Relaxed structures: V3W5

In V3W5, one W atom in 20 (next to 8 W) was replaced by Zr or Mo. All runs used one cell of 32 atoms, in which the atoms and the lattice relaxed.

V3W5 (Im-3m), relaxed in r2SCAN+SOC:
{"group": "Im-3m", "cell": {"a": 6.191}, "sites": [["V", "6b", 0, 0, 0.5], ["W", "2a", 0, 0, 0], ["W", "8c", 0.25, 0.25, 0.25]]}

V3W5 (Im-3m), relaxed in HSE06:
{"group": "Im-3m", "cell": {"a": 6.176}, "sites": [["V", "6b", 0, 0, 0.5], ["W", "2a", 0, 0, 0], ["W", "8c", 0.25, 0.25, 0.25]]}

V3W5 (Im-3m), relaxed in HSE12s:
{"group": "Im-3m", "cell": {"a": 6.167}, "sites": [["V", "6b", 0, 0, 0.5], ["W", "2a", 0, 0, 0], ["W", "8c", 0.25, 0.25, 0.25]]}

Zr substituting for W (next to 8 W) in V3W5 (Im-3m), 1 in 20, relaxed in r2SCAN:
{"group": "Fm-3m", "cell": {"a": 12.424}, "sites": [["V", "24d", 0, 0.25, 0.25], ["V", "24e", 0, 0, 0.2508], ["W", "4b", 0, 0, 0.5], ["W", "8c", 0.25, 0.25, 0.25], ["W", "32f", 0.1245, 0.1245, 0.3755], ["W", "32f", 0.127, 0.127, 0.127], ["Zr", "4a", 0, 0, 0]]}

Zr substituting for W (next to 8 W) in V3W5 (Im-3m), 1 in 20, relaxed in PBEsol:
{"group": "Fm-3m", "cell": {"a": 12.349}, "sites": [["V", "24d", 0, 0.25, 0.25], ["V", "24e", 0, 0, 0.251], ["W", "4b", 0, 0, 0.5], ["W", "8c", 0.25, 0.25, 0.25], ["W", "32f", 0.1246, 0.1246, 0.3754], ["W", "32f", 0.1267, 0.1267, 0.1267], ["Zr", "4a", 0, 0, 0]]}

Zr substituting for W (next to 8 W) in V3W5 (Im-3m), 1 in 20, relaxed in r2SCAN+SOC:
{"group": "Fm-3m", "cell": {"a": 12.424}, "sites": [["V", "24d", 0, 0.25, 0.25], ["V", "24e", 0, 0, 0.2508], ["W", "4b", 0, 0, 0.5], ["W", "8c", 0.25, 0.25, 0.25], ["W", "32f", 0.1245, 0.1245, 0.3755], ["W", "32f", 0.127, 0.127, 0.127], ["Zr", "4a", 0, 0, 0]]}

Zr substituting for W (next to 8 W) in V3W5 (Im-3m), 1 in 20, relaxed in HSE06:
{"group": "Fm-3m", "cell": {"a": 12.391}, "sites": [["V", "24d", 0, 0.25, 0.25], ["V", "24e", 0, 0, 0.2502], ["W", "4b", 0, 0, 0.5], ["W", "8c", 0.25, 0.25, 0.25], ["W", "32f", 0.1244, 0.1244, 0.3756], ["W", "32f", 0.1272, 0.1272, 0.1272], ["Zr", "4a", 0, 0, 0]]}

Zr substituting for W (next to 8 W) in V3W5 (Im-3m), 1 in 20, relaxed in HSE12s:
{"group": "Fm-3m", "cell": {"a": 12.373}, "sites": [["V", "24d", 0, 0.25, 0.25], ["V", "24e", 0, 0, 0.2503], ["W", "4b", 0, 0, 0.5], ["W", "8c", 0.25, 0.25, 0.25], ["W", "32f", 0.1244, 0.1244, 0.3756], ["W", "32f", 0.1272, 0.1272, 0.1272], ["Zr", "4a", 0, 0, 0]]}

Mo substituting for W (next to 8 W) in V3W5 (Im-3m), 1 in 20, relaxed in r2SCAN:
{"group": "Fm-3m", "cell": {"a": 12.38}, "sites": [["Mo", "4a", 0, 0, 0], ["V", "24d", 0, 0.25, 0.25], ["V", "24e", 0, 0, 0.2503], ["W", "4b", 0, 0, 0.5], ["W", "8c", 0.25, 0.25, 0.25], ["W", "32f", 0.1248, 0.1248, 0.1248], ["W", "32f", 0.1251, 0.1251, 0.3749]]}

Mo substituting for W (next to 8 W) in V3W5 (Im-3m), 1 in 20, relaxed in PBEsol:
{"group": "Fm-3m", "cell": {"a": 12.31}, "sites": [["Mo", "4a", 0, 0, 0], ["V", "24d", 0, 0.25, 0.25], ["V", "24e", 0, 0, 0.2502], ["W", "4b", 0, 0, 0.5], ["W", "8c", 0.25, 0.25, 0.25], ["W", "32f", 0.1247, 0.1247, 0.1247], ["W", "32f", 0.1251, 0.1251, 0.3749]]}

Mo substituting for W (next to 8 W) in V3W5 (Im-3m), 1 in 20, relaxed in r2SCAN+SOC:
{"group": "Fm-3m", "cell": {"a": 12.376}, "sites": [["Mo", "4a", 0, 0, 0], ["V", "24d", 0, 0.25, 0.25], ["V", "24e", 0, 0, 0.2504], ["W", "4b", 0, 0, 0.5], ["W", "8c", 0.25, 0.25, 0.25], ["W", "32f", 0.1247, 0.1247, 0.1247], ["W", "32f", 0.1251, 0.1251, 0.3749]]}

Mo substituting for W (next to 8 W) in V3W5 (Im-3m), 1 in 20, relaxed in HSE06:
{"group": "Fm-3m", "cell": {"a": 12.346}, "sites": [["Mo", "4a", 0, 0, 0], ["V", "24d", 0, 0.25, 0.25], ["V", "24e", 0, 0, 0.2504], ["W", "4b", 0, 0, 0.5], ["W", "8c", 0.25, 0.25, 0.25], ["W", "32f", 0.1247, 0.1247, 0.1247], ["W", "32f", 0.1251, 0.1251, 0.3749]]}

Mo substituting for W (next to 8 W) in V3W5 (Im-3m), 1 in 20, relaxed in HSE12s:
{"group": "Fm-3m", "cell": {"a": 12.327}, "sites": [["Mo", "4a", 0, 0, 0], ["V", "24d", 0, 0.25, 0.25], ["V", "24e", 0, 0, 0.2504], ["W", "4b", 0, 0, 0.5], ["W", "8c", 0.25, 0.25, 0.25], ["W", "32f", 0.1246, 0.1246, 0.1246], ["W", "32f", 0.1251, 0.1251, 0.3749]]}
